Relaxed structures from a DFT study of interstitial O in InSb (F-43m)

They can include metastable forms and reference structures, such as a clean host or a free molecule. Learned potentials proposed many of the starting structures, and made any amorphous part.

A periodic cell (In27OSb27, charge -2), relaxed in DD-RSH-CAM:
55
Lattice="9.7811 0 -9.7811 0 9.7811 -9.7811 9.7811 9.7811 0" pbc="T T T"
Sb 14.669 14.671 -18.082
Sb 11.407 11.411 -17.934
Sb 17.923 17.925 -17.921
In 15.995 13.367 -15.988
In 13.37 15.998 -15.979
Sb 14.671 11.283 -14.671
Sb 11.263 14.678 -14.678
O 14.676 14.692 -14.671
Sb 18.086 14.676 -14.666
Sb 14.672 18.11 -14.673
Sb 11.393 8.179 -14.631
Sb 8.197 11.38 -14.622
In 13.361 13.379 -13.357
In 15.979 15.998 -13.365
In 6.534 13.032 -13.029
In 9.78 9.758 -12.858
Sb 7.986 7.987 -11.578
Sb 11.54 11.53 -11.544
Sb 11.383 4.941 -11.382
Sb 14.634 8.178 -11.389
Sb 4.94 11.379 -11.366
Sb 17.935 11.413 -11.411
Sb 8.191 14.626 -11.371
Sb 11.42 17.926 -11.421
Sb 14.678 14.677 -11.257
In 9.778 6.718 -9.785
In 6.703 9.757 -9.784
In 12.858 9.758 -9.784
In 9.78 12.844 -9.782
In 9.78 19.544 -9.781
In 6.545 3.242 -9.719
In 3.242 6.539 -9.715
Sb 8.18 4.942 -8.181
Sb 4.929 8.18 -8.171
Sb 14.621 11.376 -8.201
Sb 11.368 14.625 -8.195
Sb 11.568 7.991 -7.997
Sb 8.022 11.524 -8.021
In 9.782 9.753 -6.701
In 6.543 0.086 -6.542
In 9.723 3.244 -6.543
In 0.068 6.539 -6.538
In 6.513 6.512 -6.515
In 3.243 9.737 -6.537
In 13.026 13.029 -6.537
Sb 4.887 4.862 -4.894
Sb 8.169 8.177 -4.929
Sb 11.363 11.375 -4.942
In 3.269 6.512 -3.265
In 3.239 0.084 -3.239
In 0.064 3.242 -3.237
In 9.718 6.538 -3.241
In 6.539 9.736 -3.242
In 3.237 3.242 -0.058
In 6.54 6.537 -0.061

A periodic cell (In27OSb27), relaxed in HSE06:
55
Lattice="9.7811 0 -9.7811 0 9.7811 -9.7811 9.7811 9.7811 0" pbc="T T T"
In 19.362 19.399 -19.497
Sb 17.791 17.787 -17.865
Sb 14.639 14.655 -17.848
Sb 11.156 11.109 -17.742
In 16.296 13.015 -16.254
In 16.257 19.533 -16.266
In 13.031 9.715 -16.193
In 19.528 16.256 -16.249
Sb 8.233 11.391 -14.77
Sb 11.38 8.098 -14.62
Sb 14.652 11.393 -14.625
Sb 17.908 14.636 -14.603
Sb 11.406 14.692 -14.633
Sb 14.632 17.949 -14.598
In 6.634 13.023 -13.156
In 9.779 3.233 -12.974
In 6.501 6.521 -13.005
In 3.229 9.822 -12.952
In 9.777 9.784 -13.026
In 16.292 9.771 -12.997
In 13.029 13.04 -13.011
In 9.782 16.324 -12.995
Sb 5.015 11.451 -11.521
Sb 11.374 4.958 -11.422
Sb 14.654 8.134 -11.381
Sb 8.122 8.183 -11.398
Sb 11.396 11.411 -11.388
Sb 17.906 11.389 -11.351
Sb 8.141 14.659 -11.416
Sb 14.642 14.684 -11.376
Sb 11.374 17.956 -11.344
In 9.768 6.585 -9.771
In 6.505 9.832 -9.768
In 13.032 9.785 -9.758
In 16.269 13.038 -9.754
In 9.77 13.051 -9.763
In 6.446 16.212 -9.772
In 3.229 6.531 -9.738
O 2.479 11.565 -9.477
Sb 8.119 4.941 -8.178
Sb 4.865 8.195 -8.15
Sb 11.4 8.174 -8.114
Sb 8.151 11.419 -8.119
Sb 14.653 11.407 -8.115
Sb 11.394 14.664 -8.114
In 9.794 3.371 -6.566
In 3.261 3.272 -6.48
In 6.503 6.572 -6.529
In 13.022 6.556 -6.469
In 9.771 9.795 -6.473
Sb 4.92 4.907 -4.89
Sb 8.14 8.153 -4.856
Sb 11.408 11.422 -4.851
In 3.265 6.518 -3.256
In 3.483 3.465 -0.245

A periodic cell (In27OSb27, charge -2), relaxed in HSE06:
55
Lattice="9.7811 0 -9.7811 0 9.7811 -9.7811 9.7811 9.7811 0" pbc="T T T"
Sb 14.671 14.669 -18.08
Sb 11.406 11.411 -17.936
Sb 17.921 17.924 -17.922
In 16.004 13.357 -15.996
In 13.364 16.005 -15.987
Sb 14.669 11.284 -14.67
Sb 11.263 14.678 -14.678
O 14.677 14.69 -14.671
Sb 18.085 14.675 -14.667
Sb 14.67 18.11 -14.674
Sb 11.399 8.171 -14.64
Sb 8.19 11.388 -14.633
In 15.986 16.005 -13.358
In 13.353 13.373 -13.349
In 6.533 13.035 -13.029
In 9.779 9.76 -12.88
Sb 7.997 8 -11.569
Sb 11.525 11.517 -11.529
Sb 11.391 4.931 -11.389
Sb 14.644 8.171 -11.396
Sb 4.929 11.387 -11.372
Sb 17.936 11.412 -11.409
Sb 8.186 14.636 -11.376
Sb 11.421 17.925 -11.421
Sb 14.677 14.678 -11.257
In 9.777 6.698 -9.786
In 6.682 9.758 -9.785
In 12.881 9.761 -9.783
In 9.779 12.865 -9.781
In 9.78 19.542 -9.781
In 6.546 3.242 -9.723
In 3.241 6.54 -9.717
Sb 8.172 4.931 -8.173
Sb 4.919 8.174 -8.165
Sb 14.631 11.383 -8.194
Sb 11.372 14.634 -8.19
Sb 11.557 8.005 -8.01
Sb 8.038 11.509 -8.034
In 9.784 9.753 -6.678
In 6.543 0.084 -6.542
In 9.727 3.244 -6.544
In 0.065 6.54 -6.539
In 6.51 6.509 -6.513
In 3.242 9.742 -6.537
In 13.028 13.032 -6.536
Sb 4.888 4.857 -4.893
Sb 8.161 8.169 -4.919
Sb 11.37 11.382 -4.932
In 3.273 6.51 -3.268
In 3.239 0.082 -3.238
In 0.061 3.243 -3.237
In 9.721 6.539 -3.24
In 6.539 9.742 -3.241
In 3.237 3.243 -0.054
In 6.54 6.536 -0.058
